Relaxed structures: CdCrSe2

A uniaxial stress strained CdCrSe2 along [11-20]. Positive strain is tensile. Indices refer to the conventional cell of the ordered crystal (R3m). On the cubic axes of the simpler crystal in which Cr and Cd aren't told apart, [11-20] is of the type <110>. The atoms and the rest of the lattice relaxed, so that the only stress is the imposed one.

CdCrSe2 (R3m), -2% uniaxial strain along [11-20], spin-polarized, relaxed in PBEsol (VASP):
{"group": "Cm", "cell": {"a": 7.252, "b": 4.069, "c": 7.361, "beta": 109.97}, "sites": [["Cd", "2a", 0.4995, 0.5, 0.9916], ["Cr", "2a", 0.0013, 0.5, 0.5031], ["Se", "2a", 0.3681, 0.5, 0.6101], ["Se", "2a", 0.3812, 0, 0.1451]]}

CdCrSe2 (R3m), -1% uniaxial strain along [11-20], spin-polarized, relaxed in PBEsol (VASP):
{"group": "Cm", "cell": {"a": 7.222, "b": 4.111, "c": 7.316, "beta": 109.63}, "sites": [["Cd", "2a", 0.4985, 0.5, 0.9922], ["Cr", "2a", 0.0015, 0.5, 0.5042], ["Se", "2a", 0.3687, 0.5, 0.609], ["Se", "2a", 0.3813, 0, 0.1446]]}

CdCrSe2 (R3m), +1% uniaxial strain along [11-20], spin-polarized, relaxed in PBEsol (VASP):
{"group": "Cm", "cell": {"a": 7.159, "b": 4.194, "c": 7.224, "beta": 108.91}, "sites": [["Cd", "2a", 0.4966, 0.5, 0.9934], ["Cr", "2a", 0.0018, 0.5, 0.5063], ["Se", "2a", 0.3699, 0.5, 0.6066], ["Se", "2a", 0.3816, 0, 0.1437]]}

CdCrSe2 (R3m), +2% uniaxial strain along [11-20], spin-polarized, relaxed in PBEsol (VASP):
{"group": "Cm", "cell": {"a": 7.125, "b": 4.235, "c": 7.173, "beta": 108.39}, "sites": [["Cd", "2a", 0.0043, 0, 0.0061], ["Cr", "2a", 0.4979, 0, 0.4926], ["Se", "2a", 0.1185, 0.5, 0.8567], ["Se", "2a", 0.1293, 0, 0.3946]]}

CdCrSe2 (R3m), +2% uniaxial strain along [11-20], other dimensions held, spin-polarized, relaxed in PBEsol (VASP):
{"group": "Cm", "cell": {"a": 7.192, "b": 4.235, "c": 7.269, "beta": 109.26}, "sites": [["Cd", "2a", 0.0042, 0, 0.0058], ["Cr", "2a", 0.4984, 0, 0.4937], ["Se", "2a", 0.1181, 0.5, 0.857], ["Se", "2a", 0.1293, 0, 0.3936]]}
